CaAu2Ag2 (I4/mmm)

The starting structure is a calculated one from the Alexandria database (agm002914812).

Method
r2SCAN: meta-GGA DFT (our DFT code), gave the structure
PBEsol: plane-wave DFT (our DFT code), relaxed for itself

Computing times, on virtual CPUs of a shared AMD EPYC server
Method | k-points | One run
r2SCAN (our DFT code) | 10×10×10 | 58 s on 1 CPU
PBEsol (our DFT code) | 10×10×10 | 38 s on 1 CPU
MS-B86bl (VASP) | 10×10×10 | not given
MS2 (VASP) | 10×10×10 | not given
HSE06 (our DFT code) | 8×8×8 | 37 s on 8 CPUs
HSEsol+SOC (our DFT code) | 8×8×8 | 2.4 min on 16 CPUs
One run is the wall time to compute the 5-atom cell from scratch, at fixed geometry with those k-points, plus any analysis of its bands, orbitals and charges, which differs between methods.

The plasma energy is the unscreened one, from the bands' slopes on the Fermi surface, which was sampled on a fine grid of its own, and not on the k-mesh. It is not the plasmon's energy, which is shifted by transitions between bands. Among metals that have been measured, Drude fits to optical data mostly come within 10% of such values for simple and noble metals. They are up to about 40% lower for transition metals and their compounds, and lower still for strongly correlated ones. The mean over directions is a root mean square, and can be far from the value in any one direction: here the values in the basal plane and along c differ by a factor of up to 1.6. Spin-orbit coupling can matter with Au: in tests on metals with 5d elements, it lowered the plasma energy by 5% typically and 17% at most. The product ρλ of resistivity and mean free path follows from the Fermi surface alone, which was sampled on a fine grid of its own, and not on the k-mesh. It assumes one mean free path λ for all electrons, and gives neither ρ nor λ by itself. The smaller it is, the less resistivity a thin film's or wire's surfaces add. As a guide to real films it is rough: among metals that have been measured, fits to resistivity against thickness match it for some, and are larger for most, at times tenfold. The mean over directions is a harmonic one, and can be far from the value in any one direction: here the values in the basal plane and along c differ by a factor of up to 2.8. Spin-orbit coupling can matter with Au: in tests on W and Pt, it raised ρλ by 10 to 25%.

Structure
{"space_group": "I4/mmm (No. 139)", "abc_angstrom": [3.994, 3.994, 13.352], "angles": [90, 90, 90], "sites": [["Ca", "2a", 0, 0, 0], ["Ag", "4d", 0, 0.5, 0.25], ["Au", "4e", 0, 0, 0.3993]]}

Properties
Property | Method and value
Formation energy (eV/atom) | r2SCAN gives −0.405, PBEsol gives −0.340
Volume per atom (Å³) | r2SCAN gives 21.29, PBEsol gives 20.65
Drude plasma energy (mean over directions), in eV | r2SCAN gives 5.87, PBEsol gives 5.65
Resistivity times mean free path, ρλ (mean over directions), in 10⁻¹⁶ Ω m² | r2SCAN gives 14.1, PBEsol gives 14.3

It has no band gap in r2SCAN. It has none in HSE06 or HSEsol+SOC either.

Stability
At 0 K, PBEsol finds an imaginary vibration in a supercell of 320 atoms, which may only come from too few k-points.